Relaxed structures: YScN2

In YScN2, every Y atom was replaced by Al, Ga or Lu. Each began in the structure of YScN2, and the atoms and the lattice relaxed within its symmetry.

YScN2 (C2/m), relaxed in BEEF-vdW (VASP):
{"group": "C2/m", "cell": {"a": 17.367, "b": 3.346, "c": 5.808, "beta": 109.46}, "sites": [["N", "4i", 0.0826, 0.5, 0.246], ["N", "4i", 0.0839, 0, 0.7552], ["N", "4i", 0.2469, 0.5, 0.7271], ["Sc", "2a", 0, 0, 0], ["Sc", "4i", 0.1684, 0, 0.4969], ["Y", "2d", 0, 0.5, 0.5], ["Y", "4i", 0.166, 0.5, 0.0029]]}

YScN2 (C2/m), relaxed in r2SCAN+SOC (our DFT code):
{"group": "C2/m", "cell": {"a": 17.29, "b": 3.331, "c": 5.783, "beta": 109.47}, "sites": [["N", "4i", 0.0825, 0.5, 0.2457], ["N", "4i", 0.084, 0, 0.7554], ["N", "4i", 0.2468, 0.5, 0.7263], ["Sc", "2a", 0, 0, 0], ["Sc", "4i", 0.1683, 0, 0.4969], ["Y", "2d", 0, 0.5, 0.5], ["Y", "4i", 0.1661, 0.5, 0.003]]}

YScN2 (C2/m), relaxed in HSE06 (our DFT code):
{"group": "C2/m", "cell": {"a": 17.247, "b": 3.322, "c": 5.769, "beta": 109.48}, "sites": [["N", "4i", 0.0825, 0.5, 0.2457], ["N", "4i", 0.084, 0, 0.7555], ["N", "4i", 0.2468, 0.5, 0.7265], ["Sc", "2a", 0, 0, 0], ["Sc", "4i", 0.1683, 0, 0.4968], ["Y", "2d", 0, 0.5, 0.5], ["Y", "4i", 0.1661, 0.5, 0.0029]]}

YScN2 (C2/m), relaxed in HISS (our DFT code):
{"group": "C2/m", "cell": {"a": 17.222, "b": 3.316, "c": 5.761, "beta": 109.48}, "sites": [["N", "4i", 0.0825, 0.5, 0.2456], ["N", "4i", 0.084, 0, 0.7554], ["N", "4i", 0.2468, 0.5, 0.7265], ["Sc", "2a", 0, 0, 0], ["Sc", "4i", 0.1683, 0, 0.4968], ["Y", "2d", 0, 0.5, 0.5], ["Y", "4i", 0.1661, 0.5, 0.0029]]}

AlScN2 (C2/m), relaxed in BEEF-vdW (VASP):
{"group": "C2/m", "cell": {"a": 15.854, "b": 3.051, "c": 5.324, "beta": 109.08}, "sites": [["Al", "2d", 0, 0.5, 0.5], ["Al", "4i", 0.1686, 0.5, 0.3373], ["N", "4i", 0.082, 0, 0.419], ["N", "4i", 0.0845, 0.5, 0.9145], ["N", "4i", 0.2454, 0, 0.2697], ["Sc", "2a", 0, 0, 0], ["Sc", "4i", 0.167, 0, 0.8257]]}

AlScN2 (C2/m), relaxed in r2SCAN+SOC (our DFT code):
{"group": "C2/m", "cell": {"a": 15.759, "b": 3.033, "c": 5.287, "beta": 109.16}, "sites": [["Al", "2d", 0, 0.5, 0.5], ["Al", "4i", 0.1685, 0.5, 0.3371], ["N", "4i", 0.082, 0, 0.4189], ["N", "4i", 0.0845, 0.5, 0.9143], ["N", "4i", 0.2455, 0, 0.2696], ["Sc", "2a", 0, 0, 0], ["Sc", "4i", 0.167, 0, 0.826]]}

AlScN2 (C2/m), relaxed in HSE06 (our DFT code):
{"group": "C2/m", "cell": {"a": 15.725, "b": 3.027, "c": 5.272, "beta": 109.17}, "sites": [["Al", "2d", 0, 0.5, 0.5], ["Al", "4i", 0.1685, 0.5, 0.3369], ["N", "4i", 0.0822, 0, 0.4186], ["N", "4i", 0.0844, 0.5, 0.914], ["N", "4i", 0.2457, 0, 0.2689], ["Sc", "2a", 0, 0, 0], ["Sc", "4i", 0.1669, 0, 0.8257]]}

AlScN2 (C2/m), relaxed in HISS (our DFT code):
{"group": "C2/m", "cell": {"a": 15.679, "b": 3.018, "c": 5.254, "beta": 109.23}, "sites": [["Al", "2d", 0, 0.5, 0.5], ["Al", "4i", 0.1686, 0.5, 0.3374], ["N", "4i", 0.0822, 0, 0.4186], ["N", "4i", 0.0844, 0.5, 0.9136], ["N", "4i", 0.2457, 0, 0.2691], ["Sc", "2a", 0, 0, 0], ["Sc", "4i", 0.1668, 0, 0.8258]]}

GaScN2 (C2/m), relaxed in r2SCAN (our DFT code):
{"group": "C2/m", "cell": {"a": 16.041, "b": 3.094, "c": 5.357, "beta": 108.87}, "sites": [["Ga", "2d", 0, 0.5, 0.5], ["Ga", "4i", 0.1689, 0.5, 0.3306], ["N", "4i", 0.081, 0, 0.4189], ["N", "4i", 0.0855, 0.5, 0.9206], ["N", "4i", 0.2477, 0, 0.263], ["Sc", "2a", 0, 0, 0], ["Sc", "4i", 0.1657, 0, 0.8221]]}

GaScN2 (C2/m), relaxed in BEEF-vdW (VASP):
{"group": "C2/m", "cell": {"a": 16.291, "b": 3.135, "c": 5.407, "beta": 109.28}, "sites": [["Ga", "2d", 0, 0.5, 0.5], ["Ga", "4i", 0.1709, 0.5, 0.3295], ["N", "4i", 0.0782, 0, 0.4231], ["N", "4i", 0.0878, 0.5, 0.9345], ["N", "4i", 0.2496, 0.5, 0.7344], ["Sc", "2a", 0, 0, 0], ["Sc", "4i", 0.1644, 0, 0.8216]]}

GaScN2 (C2/m), relaxed in r2SCAN+SOC (our DFT code):
{"group": "C2/m", "cell": {"a": 16.041, "b": 3.094, "c": 5.358, "beta": 108.87}, "sites": [["Ga", "2d", 0, 0.5, 0.5], ["Ga", "4i", 0.1689, 0.5, 0.3307], ["N", "4i", 0.081, 0, 0.4189], ["N", "4i", 0.0855, 0.5, 0.9205], ["N", "4i", 0.2477, 0, 0.263], ["Sc", "2a", 0, 0, 0], ["Sc", "4i", 0.1657, 0, 0.8221]]}

GaScN2 (C2/m), relaxed in HSE06 (our DFT code):
{"group": "C2/m", "cell": {"a": 15.998, "b": 3.087, "c": 5.345, "beta": 108.86}, "sites": [["Ga", "2d", 0, 0.5, 0.5], ["Ga", "4i", 0.1687, 0.5, 0.3319], ["N", "4i", 0.0818, 0, 0.4177], ["N", "4i", 0.0848, 0.5, 0.9169], ["N", "4i", 0.2475, 0, 0.2618], ["Sc", "2a", 0, 0, 0], ["Sc", "4i", 0.1657, 0, 0.8225]]}

GaScN2 (C2/m), relaxed in HISS (our DFT code):
{"group": "C2/m", "cell": {"a": 15.94, "b": 3.074, "c": 5.318, "beta": 109.02}, "sites": [["Ga", "2d", 0, 0.5, 0.5], ["Ga", "4i", 0.169, 0.5, 0.3318], ["N", "4i", 0.0812, 0, 0.4188], ["N", "4i", 0.0853, 0.5, 0.9199], ["N", "4i", 0.2477, 0, 0.2636], ["Sc", "2a", 0, 0, 0], ["Sc", "4i", 0.1657, 0, 0.8228]]}

LuScN2 (C2/m), relaxed in r2SCAN (our DFT code):
{"group": "C2/m", "cell": {"a": 16.979, "b": 3.27, "c": 5.664, "beta": 109.46}, "sites": [["Lu", "2d", 0, 0.5, 0.5], ["Lu", "4i", 0.1663, 0.5, 0.0021], ["N", "4i", 0.0829, 0.5, 0.2478], ["N", "4i", 0.0837, 0, 0.7525], ["N", "4i", 0.2482, 0.5, 0.737], ["Sc", "2a", 0, 0, 0], ["Sc", "4i", 0.1675, 0, 0.4985]]}

LuScN2 (C2/m), relaxed in PBEsol (our DFT code):
{"group": "C2/m", "cell": {"a": 16.855, "b": 3.246, "c": 5.622, "beta": 109.45}, "sites": [["Lu", "2d", 0, 0.5, 0.5], ["Lu", "4i", 0.1664, 0.5, 0.0024], ["N", "4i", 0.0829, 0.5, 0.2481], ["N", "4i", 0.0837, 0, 0.7523], ["N", "4i", 0.2483, 0.5, 0.7373], ["Sc", "2a", 0, 0, 0], ["Sc", "4i", 0.1673, 0, 0.4984]]}

LuScN2 (C2/m), relaxed in BEEF-vdW (VASP):
{"group": "C2/m", "cell": {"a": 17.104, "b": 3.294, "c": 5.708, "beta": 109.45}, "sites": [["Lu", "2d", 0, 0.5, 0.5], ["Lu", "4i", 0.1662, 0.5, 0.0021], ["N", "4i", 0.0829, 0.5, 0.2476], ["N", "4i", 0.0838, 0, 0.7527], ["N", "4i", 0.2481, 0.5, 0.7357], ["Sc", "2a", 0, 0, 0], ["Sc", "4i", 0.1676, 0, 0.4982]]}

LuScN2 (C2/m), relaxed in r2SCAN+SOC (our DFT code):
{"group": "C2/m", "cell": {"a": 16.968, "b": 3.268, "c": 5.66, "beta": 109.45}, "sites": [["Lu", "2d", 0, 0.5, 0.5], ["Lu", "4i", 0.1663, 0.5, 0.0021], ["N", "4i", 0.0829, 0.5, 0.2479], ["N", "4i", 0.0837, 0, 0.7525], ["N", "4i", 0.2483, 0.5, 0.7374], ["Sc", "2a", 0, 0, 0], ["Sc", "4i", 0.1675, 0, 0.4985]]}

LuScN2 (C2/m), relaxed in HSE06 (our DFT code):
{"group": "C2/m", "cell": {"a": 17.003, "b": 3.273, "c": 5.675, "beta": 109.47}, "sites": [["Lu", "2d", 0, 0.5, 0.5], ["Lu", "4i", 0.1662, 0.5, 0.0021], ["N", "4i", 0.0828, 0.5, 0.2473], ["N", "4i", 0.0838, 0, 0.7531], ["N", "4i", 0.2479, 0.5, 0.7345], ["Sc", "2a", 0, 0, 0], ["Sc", "4i", 0.1676, 0, 0.4981]]}

LuScN2 (C2/m), relaxed in HISS (our DFT code):
{"group": "C2/m", "cell": {"a": 16.971, "b": 3.266, "c": 5.664, "beta": 109.48}, "sites": [["Lu", "2d", 0, 0.5, 0.5], ["Lu", "4i", 0.1663, 0.5, 0.0021], ["N", "4i", 0.0828, 0.5, 0.2472], ["N", "4i", 0.0838, 0, 0.7531], ["N", "4i", 0.2478, 0.5, 0.7345], ["Sc", "2a", 0, 0, 0], ["Sc", "4i", 0.1676, 0, 0.4981]]}
